Relaxed structures: YScIn2N4

Biaxial strain was applied to YScIn2N4 in the (001) plane. Positive strain is tensile. The atoms and the rest of the lattice relaxed, so that the only stress is the imposed one.

YScIn2N4 (I-4m2), relaxed in MS0 (VASP):
{"group": "I-4m2", "cell": {"a": 4.725, "c": 9.272}, "sites": [["In", "2a", 0, 0, 0], ["In", "2d", 0, 0.5, 0.75], ["N", "4e", 0, 0, 0.2584], ["N", "4f", 0, 0.5, 0.5042], ["Sc", "2b", 0, 0, 0.5], ["Y", "2c", 0, 0.5, 0.25]]}

YScIn2N4 (I-4m2), +1.5% biaxial strain in the (001) plane, relaxed in r2SCAN (VASP):
{"group": "I-4m2", "cell": {"a": 4.804, "c": 9.131}, "sites": [["In", "2a", 0, 0, 0], ["In", "2d", 0, 0.5, 0.75], ["N", "4e", 0, 0, 0.2568], ["N", "4f", 0, 0.5, 0.5053], ["Sc", "2b", 0, 0, 0.5], ["Y", "2c", 0, 0.5, 0.25]]}

YScIn2N4 (I-4m2), +1.5% biaxial strain in the (001) plane, relaxed in PBEsol (Quantum ESPRESSO):
{"group": "I-4m2", "cell": {"a": 4.78, "c": 9.076}, "sites": [["In", "2a", 0, 0, 0], ["In", "2d", 0, 0.5, 0.75], ["N", "4e", 0, 0, 0.2583], ["N", "4f", 0, 0.5, 0.5048], ["Sc", "2b", 0, 0, 0.5], ["Y", "2c", 0, 0.5, 0.25]]}

YScIn2N4 (I-4m2), +1.5% biaxial strain in the (001) plane, relaxed in MS0 (VASP):
{"group": "I-4m2", "cell": {"a": 4.796, "c": 9.164}, "sites": [["In", "2a", 0, 0, 0], ["In", "2d", 0, 0.5, 0.75], ["N", "4e", 0, 0, 0.2572], ["N", "4f", 0, 0.5, 0.5048], ["Sc", "2b", 0, 0, 0.5], ["Y", "2c", 0, 0.5, 0.25]]}

YScIn2N4 (I-4m2), +3% biaxial strain in the (001) plane, relaxed in r2SCAN (VASP):
{"group": "I-4m2", "cell": {"a": 4.875, "c": 9.03}, "sites": [["In", "2a", 0, 0, 0], ["In", "2d", 0, 0.5, 0.75], ["N", "4e", 0, 0, 0.2559], ["N", "4f", 0, 0.5, 0.5059], ["Sc", "2b", 0, 0, 0.5], ["Y", "2c", 0, 0.5, 0.25]]}

YScIn2N4 (I-4m2), +3% biaxial strain in the (001) plane, relaxed in PBEsol (Quantum ESPRESSO):
{"group": "I-4m2", "cell": {"a": 4.851, "c": 8.978}, "sites": [["In", "2a", 0, 0, 0], ["In", "2d", 0, 0.5, 0.75], ["N", "4e", 0, 0, 0.2572], ["N", "4f", 0, 0.5, 0.5054], ["Sc", "2b", 0, 0, 0.5], ["Y", "2c", 0, 0.5, 0.25]]}

YScIn2N4 (I-4m2), +3% biaxial strain in the (001) plane, relaxed in MS0 (VASP):
{"group": "I-4m2", "cell": {"a": 4.866, "c": 9.066}, "sites": [["In", "2a", 0, 0, 0], ["In", "2d", 0, 0.5, 0.75], ["N", "4e", 0, 0, 0.2562], ["N", "4f", 0, 0.5, 0.5053], ["Sc", "2b", 0, 0, 0.5], ["Y", "2c", 0, 0.5, 0.25]]}

YScIn2N4 (I-4m2), +4.5% biaxial strain in the (001) plane, relaxed in r2SCAN (VASP):
{"group": "I-4m2", "cell": {"a": 4.946, "c": 8.94}, "sites": [["In", "2a", 0, 0, 0], ["In", "2d", 0, 0.5, 0.75], ["N", "4e", 0, 0, 0.2552], ["N", "4f", 0, 0.5, 0.5064], ["Sc", "2b", 0, 0, 0.5], ["Y", "2c", 0, 0.5, 0.25]]}

YScIn2N4 (I-4m2), +4.5% biaxial strain in the (001) plane, relaxed in PBEsol (Quantum ESPRESSO):
{"group": "I-4m2", "cell": {"a": 4.921, "c": 8.89}, "sites": [["In", "2a", 0, 0, 0], ["In", "2d", 0, 0.5, 0.75], ["N", "4e", 0, 0, 0.2565], ["N", "4f", 0, 0.5, 0.5059], ["Sc", "2b", 0, 0, 0.5], ["Y", "2c", 0, 0.5, 0.25]]}

YScIn2N4 (I-4m2), +4.5% biaxial strain in the (001) plane, relaxed in MS0 (VASP):
{"group": "I-4m2", "cell": {"a": 4.937, "c": 8.977}, "sites": [["In", "2a", 0, 0, 0], ["In", "2d", 0, 0.5, 0.75], ["N", "4e", 0, 0, 0.2555], ["N", "4f", 0, 0.5, 0.5058], ["Sc", "2b", 0, 0, 0.5], ["Y", "2c", 0, 0.5, 0.25]]}

YScIn2N4 (I-4m2), +4.5% biaxial strain in the (001) plane, other dimensions held, relaxed in r2SCAN (VASP):
{"group": "I-4m2", "cell": {"a": 4.946, "c": 9.243}, "sites": [["In", "2a", 0, 0, 0], ["In", "2d", 0, 0.5, 0.75], ["N", "4e", 0, 0, 0.2567], ["N", "4f", 0, 0.5, 0.5058], ["Sc", "2b", 0, 0, 0.5], ["Y", "2c", 0, 0.5, 0.25]]}

YScIn2N4 (I-4m2), +4.5% biaxial strain in the (001) plane, other dimensions held, relaxed in PBEsol (Quantum ESPRESSO):
{"group": "I-4m2", "cell": {"a": 4.921, "c": 9.186}, "sites": [["In", "2a", 0, 0, 0], ["In", "2d", 0, 0.5, 0.75], ["N", "4e", 0, 0, 0.2582], ["N", "4f", 0, 0.5, 0.5052], ["Sc", "2b", 0, 0, 0.5], ["Y", "2c", 0, 0.5, 0.25]]}

YScIn2N4 (I-4m2), +4.5% biaxial strain in the (001) plane, other dimensions held, relaxed in MS0 (VASP):
{"group": "I-4m2", "cell": {"a": 4.937, "c": 9.272}, "sites": [["In", "2a", 0, 0, 0], ["In", "2d", 0, 0.5, 0.75], ["N", "4e", 0, 0, 0.2572], ["N", "4f", 0, 0.5, 0.5051], ["Sc", "2b", 0, 0, 0.5], ["Y", "2c", 0, 0.5, 0.25]]}
